Relaxed structures: SnGe3

Biaxial strain was applied to SnGe3 in the (11-20) plane. Positive strain is tensile. The atoms and the rest of the lattice relaxed, so that the only stress is the imposed one.

SnGe3 (P3m1), relaxed in vdW-DF-cx (SIESTA):
{"group": "P3m1", "cell": {"a": 4.21, "c": 6.961}, "sites": [["Ge", "1a", 0, 0, 0.9502], ["Ge", "1b", "1/3", "2/3", 0.0629], ["Ge", "1b", "1/3", "2/3", 0.4228], ["Sn", "1a", 0, 0, 0.5642]]}

SnGe3 (P3m1), +0.5% biaxial strain in the (11-20) plane, relaxed in r2SCAN (VASP):
{"group": "Cm", "cell": {"a": 7.243, "b": 4.151, "c": 6.917, "beta": 90.0}, "sites": [["Ge", "2a", 0.167, 0.5, 0.5778], ["Ge", "2a", 0.1672, 0.5, 0.9362], ["Ge", "2a", 0.4999, 0.5, 0.0499], ["Sn", "2a", 0.4993, 0.5, 0.4361]]}

SnGe3 (P3m1), +0.5% biaxial strain in the (11-20) plane, relaxed in LDA (VASP):
{"group": "Cm", "cell": {"a": 7.164, "b": 4.103, "c": 6.848, "beta": 90.0}, "sites": [["Ge", "2a", 0.167, 0.5, 0.9368], ["Ge", "2a", 0.1672, 0.5, 0.5785], ["Ge", "2a", 0.4996, 0.5, 0.0496], ["Sn", "2a", 0.4995, 0.5, 0.435]]}

SnGe3 (P3m1), +0.5% biaxial strain in the (11-20) plane, relaxed in vdW-DF-cx (SIESTA):
{"group": "Cm", "cell": {"a": 7.328, "b": 4.2, "c": 6.995, "beta": 90.0}, "sites": [["Ge", "2a", 0.1671, 0.5, 0.9369], ["Ge", "2a", 0.1671, 0.5, 0.5771], ["Ge", "2a", 0.4997, 0.5, 0.0503], ["Sn", "2a", 0.4994, 0.5, 0.4357]]}

SnGe3 (P3m1), +1% biaxial strain in the (11-20) plane, relaxed in r2SCAN (VASP):
{"group": "Cm", "cell": {"a": 7.279, "b": 4.142, "c": 6.951, "beta": 90.0}, "sites": [["Ge", "2a", 0.1673, 0.5, 0.936], ["Ge", "2a", 0.1675, 0.5, 0.578], ["Ge", "2a", 0.4995, 0.5, 0.0501], ["Sn", "2a", 0.4989, 0.5, 0.436]]}

SnGe3 (P3m1), +1% biaxial strain in the (11-20) plane, relaxed in LDA (VASP):
{"group": "Cm", "cell": {"a": 7.2, "b": 4.092, "c": 6.882, "beta": 90.0}, "sites": [["Ge", "2a", 0.1673, 0.5, 0.9365], ["Ge", "2a", 0.1678, 0.5, 0.5787], ["Ge", "2a", 0.4992, 0.5, 0.0499], ["Sn", "2a", 0.499, 0.5, 0.4349]]}

SnGe3 (P3m1), +1% biaxial strain in the (11-20) plane, relaxed in vdW-DF-cx (SIESTA):
{"group": "Cm", "cell": {"a": 7.365, "b": 4.19, "c": 7.03, "beta": 90.0}, "sites": [["Ge", "2a", 0.1673, 0.5, 0.9367], ["Ge", "2a", 0.1677, 0.5, 0.5772], ["Ge", "2a", 0.4994, 0.5, 0.0506], ["Sn", "2a", 0.499, 0.5, 0.4356]]}

SnGe3 (P3m1), +1.5% biaxial strain in the (11-20) plane, relaxed in r2SCAN (VASP):
{"group": "Cm", "cell": {"a": 7.315, "b": 4.133, "c": 6.986, "beta": 90.0}, "sites": [["Ge", "2a", 0.1673, 0.5, 0.9357], ["Ge", "2a", 0.1683, 0.5, 0.5781], ["Ge", "2a", 0.4989, 0.5, 0.0502], ["Sn", "2a", 0.4988, 0.5, 0.4359]]}

SnGe3 (P3m1), +1.5% biaxial strain in the (11-20) plane, relaxed in LDA (VASP):
{"group": "Cm", "cell": {"a": 7.235, "b": 4.08, "c": 6.916, "beta": 90.0}, "sites": [["Ge", "2a", 0.1675, 0.5, 0.9362], ["Ge", "2a", 0.1685, 0.5, 0.579], ["Ge", "2a", 0.4987, 0.5, 0.0501], ["Sn", "2a", 0.4987, 0.5, 0.4347]]}

SnGe3 (P3m1), +1.5% biaxial strain in the (11-20) plane, relaxed in vdW-DF-cx (SIESTA):
{"group": "Cm", "cell": {"a": 7.401, "b": 4.181, "c": 7.065, "beta": 90.0}, "sites": [["Ge", "2a", 0.1672, 0.5, 0.9363], ["Ge", "2a", 0.1684, 0.5, 0.5777], ["Ge", "2a", 0.4988, 0.5, 0.0506], ["Sn", "2a", 0.4989, 0.5, 0.4355]]}

SnGe3 (P3m1), +1.5% biaxial strain in the (11-20) plane, other dimensions held, relaxed in r2SCAN (VASP):
{"group": "Cm", "cell": {"a": 7.315, "b": 4.161, "c": 6.986, "beta": 90.0}, "sites": [["Ge", "2a", 0.167, 0.5, 0.9358], ["Ge", "2a", 0.1678, 0.5, 0.5778], ["Ge", "2a", 0.4992, 0.5, 0.0501], ["Sn", "2a", 0.4992, 0.5, 0.4363]]}

SnGe3 (P3m1), +1.5% biaxial strain in the (11-20) plane, other dimensions held, relaxed in LDA (VASP):
{"group": "Cm", "cell": {"a": 7.235, "b": 4.116, "c": 6.916, "beta": 90.0}, "sites": [["Ge", "2a", 0.1672, 0.5, 0.9363], ["Ge", "2a", 0.1678, 0.5, 0.5784], ["Ge", "2a", 0.4992, 0.5, 0.05], ["Sn", "2a", 0.4991, 0.5, 0.4353]]}

SnGe3 (P3m1), +1.5% biaxial strain in the (11-20) plane, other dimensions held, relaxed in vdW-DF-cx (SIESTA):
{"group": "Cm", "cell": {"a": 7.401, "b": 4.21, "c": 7.065, "beta": 90.0}, "sites": [["Ge", "2a", 0.167, 0.5, 0.9364], ["Ge", "2a", 0.1679, 0.5, 0.5773], ["Ge", "2a", 0.4991, 0.5, 0.0505], ["Sn", "2a", 0.4993, 0.5, 0.4359]]}
